Monoclinic ScAl2In3N6 from first principles

ScAl2In3N6 was modelled from ScInN2 (R-3m; itself made from ScN by substitution) by replacing 66.7% of the Sc by Al in an ordered pattern.

Structure relaxed by PBEsol in the program Quantum ESPRESSO. Relaxed separately: the machine-learned potential PET-MAD-S 1.6.

Monoclinic, C2/m (No. 12), with a = 5.422 Å, b = 9.413 Å, c = 5.436 Å, β = 109.3°
N 8j (0.251, 0.326, 0.277), 4i (0.273, 0, 0.272)
Sc 2c (0, 0, 1/2)
Al 4h (0, 0.332, 1/2)
In 4g (0, 0.167, 0), 2b (0, 1/2, 0)

Sc has 6 N at 2.21 to 2.22 Å; Al has 6 N at 2.10 to 2.13 Å; In has 6 N at 2.21 to 2.34 Å.

Property | Method and value
Band gap (eV) | PBEsol gives 1.81
Formation energy (eV/atom) | PBEsol gives −0.625, PET-MAD-S 1.6 gives −0.714
Volume per atom (Å³) | PBEsol gives 10.91, PET-MAD-S 1.6 gives 10.90
Bulk modulus (GPa) | PET-MAD-S 1.6 gives 217
Harmonic-mean electron mass (m_e) | PBEsol gives 0.198
Harmonic-mean hole mass (m_e) | PBEsol gives 0.52
Shear modulus (GPa) | PET-MAD-S 1.6 gives 129
Highest TO phonon at Γ (cm⁻¹) | PET-MAD-S 1.6 gives 673

In PBEsol the gap is indirect; the valence edge is mainly N p; the conduction edge is mainly N s and In s.

At 0 K, PBEsol in the program VASP finds no imaginary vibration at the zone centre.

Computing times, on virtual CPUs of a shared server
Method | k-points | One run
PBEsol (Quantum ESPRESSO) | 5×5×5 | 2.6 min on 8 CPUs
PET-MAD-S 1.6 | n/a | under 1 s on 1 CPU
One run is the wall time to compute the 12-atom cell from scratch, at fixed geometry with those k-points, plus any analysis of its bands, orbitals and charges, which differs between methods.